Relaxed structures: TaMoSe4

In TaMoSe4, every Se atom was replaced by S or Te. Each began in the structure of TaMoSe4, and the atoms and the lattice relaxed within its symmetry.

TaMoS4 (P-6m2), held on the lattice of TaMoSe4, relaxed in rev-vdW-DF2 (VASP):
{"group": "P-6m2", "cell": {"a": 3.377, "c": 12.936}, "sites": [["Mo", "1f", "2/3", "1/3", 0.5], ["S", "2h", "1/3", "2/3", 0.3834], ["S", "2i", "2/3", "1/3", 0.1202], ["Ta", "1c", "1/3", "2/3", 0]]}
